Relaxed structures: AcHgO6I

Biaxial strain was applied to AcHgO6I in the (0001) plane. Positive strain is tensile. Indices refer to the conventional cell of the ordered crystal (P312). The atoms and the rest of the lattice relaxed, so that the only stress is the imposed one.

AcHgO6I (P312), relaxed in SCAN+rVV10 (VASP):
{"group": "P312", "cell": {"a": 5.639, "c": 5.064}, "sites": [["Ac", "1f", "2/3", "1/3", 0.5], ["Hg", "1c", "1/3", "2/3", 0], ["I", "1a", 0, 0, 0], ["O", "6l", 0.2748, 0.0024, 0.7847]]}

AcHgO6I (P312), relaxed in r2SCAN+D3(BJ) (our DFT code):
{"group": "P312", "cell": {"a": 5.635, "c": 5.092}, "sites": [["Ac", "1f", "2/3", "1/3", 0.5], ["Hg", "1c", "1/3", "2/3", 0], ["I", "1a", 0, 0, 0], ["O", "6l", 0.2742, 0.0015, 0.7863]]}

AcHgO6I (P312), -3% biaxial strain in the (0001) plane, relaxed in r2SCAN (our DFT code):
{"group": "P312", "cell": {"a": 5.475, "c": 5.322}, "sites": [["Ac", "1f", "2/3", "1/3", 0.5], ["Hg", "1c", "1/3", "2/3", 0], ["I", "1a", 0, 0, 0], ["O", "6l", 0.2797, 0.006, 0.7909]]}

AcHgO6I (P312), -3% biaxial strain in the (0001) plane, relaxed in PBEsol (our DFT code):
{"group": "P312", "cell": {"a": 5.457, "c": 5.304}, "sites": [["Ac", "1f", "2/3", "1/3", 0.5], ["Hg", "1c", "1/3", "2/3", 0], ["I", "1a", 0, 0, 0], ["O", "6l", 0.2822, 0.0065, 0.7883]]}

AcHgO6I (P312), -3% biaxial strain in the (0001) plane, relaxed in SCAN+rVV10 (VASP):
{"group": "P312", "cell": {"a": 5.47, "c": 5.276}, "sites": [["Ac", "1f", "2/3", "1/3", 0.5], ["Hg", "1c", "1/3", "2/3", 0], ["I", "1a", 0, 0, 0], ["O", "6l", 0.2802, 0.0066, 0.7888]]}

AcHgO6I (P312), -3% biaxial strain in the (0001) plane, relaxed in r2SCAN+D3(BJ) (our DFT code):
{"group": "P312", "cell": {"a": 5.466, "c": 5.296}, "sites": [["Ac", "1f", "2/3", "1/3", 0.5], ["Hg", "1c", "1/3", "2/3", 0], ["I", "1a", 0, 0, 0], ["O", "6l", 0.2796, 0.0056, 0.7901]]}

AcHgO6I (P312), -1.5% biaxial strain in the (0001) plane, relaxed in r2SCAN (our DFT code):
{"group": "P312", "cell": {"a": 5.559, "c": 5.22}, "sites": [["Ac", "1f", "2/3", "1/3", 0.5], ["Hg", "1c", "1/3", "2/3", 0], ["I", "1a", 0, 0, 0], ["O", "6l", 0.2768, 0.0036, 0.7891]]}

AcHgO6I (P312), -1.5% biaxial strain in the (0001) plane, relaxed in PBEsol (our DFT code):
{"group": "P312", "cell": {"a": 5.541, "c": 5.201}, "sites": [["Ac", "1f", "2/3", "1/3", 0.5], ["Hg", "1c", "1/3", "2/3", 0], ["I", "1a", 0, 0, 0], ["O", "6l", 0.2794, 0.0042, 0.7864]]}

AcHgO6I (P312), -1.5% biaxial strain in the (0001) plane, relaxed in SCAN+rVV10 (VASP):
{"group": "P312", "cell": {"a": 5.555, "c": 5.168}, "sites": [["Ac", "1f", "2/3", "1/3", 0.5], ["Hg", "1c", "1/3", "2/3", 0], ["I", "1a", 0, 0, 0], ["O", "6l", 0.2773, 0.0043, 0.7867]]}

AcHgO6I (P312), -1.5% biaxial strain in the (0001) plane, relaxed in r2SCAN+D3(BJ) (our DFT code):
{"group": "P312", "cell": {"a": 5.55, "c": 5.192}, "sites": [["Ac", "1f", "2/3", "1/3", 0.5], ["Hg", "1c", "1/3", "2/3", 0], ["I", "1a", 0, 0, 0], ["O", "6l", 0.2767, 0.0033, 0.7882]]}

AcHgO6I (P312), +1.5% biaxial strain in the (0001) plane, relaxed in r2SCAN (our DFT code):
{"group": "P312", "cell": {"a": 5.729, "c": 5.029}, "sites": [["Ac", "1f", "2/3", "1/3", 0.5], ["Hg", "1c", "1/3", "2/3", 0], ["I", "1a", 0, 0, 0], ["O", "6l", 0.2722, 0.0008, 0.7856]]}

AcHgO6I (P312), +1.5% biaxial strain in the (0001) plane, relaxed in PBEsol (our DFT code):
{"group": "P312", "cell": {"a": 5.71, "c": 5.005}, "sites": [["Ac", "1f", "2/3", "1/3", 0.5], ["Hg", "1c", "1/3", "2/3", 0], ["I", "1a", 0, 0, 0], ["O", "6l", 0.2749, 0.0012, 0.783]]}

AcHgO6I (P312), +1.5% biaxial strain in the (0001) plane, relaxed in SCAN+rVV10 (VASP):
{"group": "P312", "cell": {"a": 5.724, "c": 4.968}, "sites": [["Ac", "1f", "2/3", "1/3", 0.5], ["Hg", "1c", "1/3", "2/3", 0], ["I", "1a", 0, 0, 0], ["O", "6l", 0.2729, 0.0012, 0.7829]]}

AcHgO6I (P312), +1.5% biaxial strain in the (0001) plane, relaxed in r2SCAN+D3(BJ) (our DFT code):
{"group": "P312", "cell": {"a": 5.719, "c": 4.997}, "sites": [["Ac", "1f", "2/3", "1/3", 0.5], ["Hg", "1c", "1/3", "2/3", 0], ["I", "1a", 0, 0, 0], ["O", "6l", 0.2721, 0.0004, 0.7845]]}

AcHgO6I (P312), +3% biaxial strain in the (0001) plane, relaxed in r2SCAN (our DFT code):
{"group": "P312", "cell": {"a": 5.813, "c": 4.94}, "sites": [["Ac", "1f", "2/3", "1/3", 0.5], ["Hg", "1c", "1/3", "2/3", 0], ["I", "1a", 0, 0, 0], ["O", "6l", 0.2705, 0.0001, 0.784]]}

AcHgO6I (P312), +3% biaxial strain in the (0001) plane, relaxed in PBEsol (our DFT code):
{"group": "P312", "cell": {"a": 5.795, "c": 4.915}, "sites": [["Ac", "1f", "2/3", "1/3", 0.5], ["Hg", "1c", "1/3", "2/3", 0], ["I", "1a", 0, 0, 0], ["O", "6l", 0.2733, 0.0005, 0.7814]]}

AcHgO6I (P312), +3% biaxial strain in the (0001) plane, relaxed in SCAN+rVV10 (VASP):
{"group": "P312", "cell": {"a": 5.808, "c": 4.874}, "sites": [["Ac", "1f", "2/3", "1/3", 0.5], ["Hg", "1c", "1/3", "2/3", 0], ["I", "1a", 0, 0, 0], ["O", "6l", 0.2714, 0.0005, 0.7813]]}

AcHgO6I (P312), +3% biaxial strain in the (0001) plane, relaxed in r2SCAN+D3(BJ) (our DFT code):
{"group": "P312", "cell": {"a": 5.804, "c": 4.907}, "sites": [["Ac", "1f", "2/3", "1/3", 0.5], ["Hg", "1c", "1/3", "2/3", 0], ["I", "1a", 0, 0, 0], ["O", "6l", 0.0003, 0.2708, 0.7829]]}

AcHgO6I (P312), +3% biaxial strain in the (0001) plane, other dimensions held, relaxed in r2SCAN (our DFT code):
{"group": "P312", "cell": {"a": 5.813, "c": 5.122}, "sites": [["Ac", "1f", "2/3", "1/3", 0.5], ["Hg", "1c", "1/3", "2/3", 0], ["I", "1a", 0, 0, 0], ["O", "6l", 0.2714, 0.0018, 0.7891]]}

AcHgO6I (P312), +3% biaxial strain in the (0001) plane, other dimensions held, relaxed in PBEsol (our DFT code):
{"group": "P312", "cell": {"a": 5.795, "c": 5.101}, "sites": [["Ac", "1f", "2/3", "1/3", 0.5], ["Hg", "1c", "1/3", "2/3", 0], ["I", "1a", 0, 0, 0], ["O", "6l", 0.2742, 0.0024, 0.7867]]}

AcHgO6I (P312), +3% biaxial strain in the (0001) plane, other dimensions held, relaxed in SCAN+rVV10 (VASP):
{"group": "P312", "cell": {"a": 5.808, "c": 5.064}, "sites": [["Ac", "1f", "2/3", "1/3", 0.5], ["Hg", "1c", "1/3", "2/3", 0], ["I", "1a", 0, 0, 0], ["O", "6l", 0.2724, 0.0024, 0.7866]]}

AcHgO6I (P312), +3% biaxial strain in the (0001) plane, other dimensions held, relaxed in r2SCAN+D3(BJ) (our DFT code):
{"group": "P312", "cell": {"a": 5.804, "c": 5.092}, "sites": [["Ac", "1f", "2/3", "1/3", 0.5], ["Hg", "1c", "1/3", "2/3", 0], ["I", "1a", 0, 0, 0], ["O", "6l", 0.2714, 0.0015, 0.7882]]}
